Crystal record: Na2Mn3PdO6 (P-1)

The starting structure is that of KPd2O3 (R-3m), with the Pd on one of its sites replaced by Mn, and K replaced by Na.

VASP relaxed the atoms and the lattice in PBE+U, with PBE PAW potentials (O, Na_pv, Mn_pv, Pd), a 520 eV cutoff, Gaussian smearing of 0.05 eV, U = 3.9 eV on Mn d and 5×5×5 k-points along the computed cell's own vectors. r2SCAN was run once at that geometry, with no U, from the same starting spins. The spins are collinear and spin–orbit coupling is left out, so no moment has an orbital part. An atom's moment is the part within a sphere round it, so the atoms' moments needn't add up to the cell's. In a test, such moments on V to Ni lay typically 0.2 to 0.4 μB from measured ordered moments. In a test, a search of spin orders like the one below ended with antiparallel spins for three in four known antiferromagnets, and with parallel ones for seven in eight ferromagnets.

Computing times, on virtual CPUs of a shared server
Method | k-points | Work | Runs | Total CPU time
PBE+U (VASP) | 5×5×5 | 1 cell of 12 atoms, relaxed | 13 | 12 h
r2SCAN (VASP) | 5×5×5 | 1 cell of 12 atoms, fixed geometry | 1 | 93 min
A total includes any relaxation, mostly from another method's geometry, and further runs for band edges, spin states, other properties or references, whose cells and meshes can differ.

The relaxed crystal lies within 0.1 Å of the higher symmetry C2/m. In a test of crystals so near a higher symmetry, about one in twenty had stopped over 1 meV per atom short of its minimum. In a metal, r2SCAN tends to overstate moments. The PBE+U formation energy is against the pure elements, each relaxed by the same method but with no U on Mn. It includes the fitted corrections of Wang et al. (2021) that the Materials Project uses: −0.687 eV for each O and −1.668 eV for each Mn. In a test on known compounds, such values lay typically 0.05 eV per atom from measured enthalpies, and over 0.18 in one case of ten. It doesn't show whether the crystal is stable against other compounds.

The crystal is triclinic, P-1 (No. 2), with a = 6.248 Å, b = 6.256 Å, c = 6.513 Å, α = 62.3°, β = 61.7°, γ = 60.1°. These and the sites are of the conventional cell, and the computed one has 12 atoms.

Element | Site | Position | Spin moment in PBE+U (μB) | Spin moment in r2SCAN (μB)
O | 2i | 0.3694, 0.4292, 0.3302 | −0.15 | 0.01
O | 2i | 0.0680, 0.1347, 0.6683 | −0.15 | 0.01
O | 2i | 0.6310, 0.1348, 0.6677 | −0.15 | 0.01
Na | 2i | 0.3324, 0.8251, 0.0066 | 0.00 | 0.00
Mn | 1g | 0, 1/2, 1/2 | 3.67 | 3.48
Mn | 1b | 0, 0, 1/2 | 3.67 | 3.47
Mn | 1h | 1/2, 1/2, 1/2 | 3.67 | 3.48
Pd | 1f | 1/2, 0, 1/2 | −1.15 | 0.15

Net spin moment of the 12-atom cell: PBE+U gives 9.00 μB, r2SCAN gives 10.88 μB
Formation energy: PBE+U gives −1.540 eV/atom
Volume: PBE+U gives 15.44 Å³ per atom

In PBE+U the state given has antiparallel spins that don't cancel, and no gap or one of under 0.1 eV. Its spins started with sizes of 5 μB on Mn. The crystal was first relaxed from a start with parallel spins, and two other patterns of signs were then tried at that geometry. The first state was taken further. The nearest other had antiparallel spins that cancel, and lay 47 meV per atom of Mn above it. An order that wasn't tried may lie lower. While the symmetry was kept, the lowest of these states had partly filled d levels and no gap. So it was relaxed again with no symmetry, which lets the d orbitals fill otherwise. That lowered it by 11 meV per atom, and gave the structure and values here. The orders weren't compared again. Any distortions of under 0.02 Å were then averaged out. The crystal started in the space group R-3m and ended in P-1. That change may belong to this one state at 0 K, and need not be seen in a sample. r2SCAN reached another spin state than PBE+U did.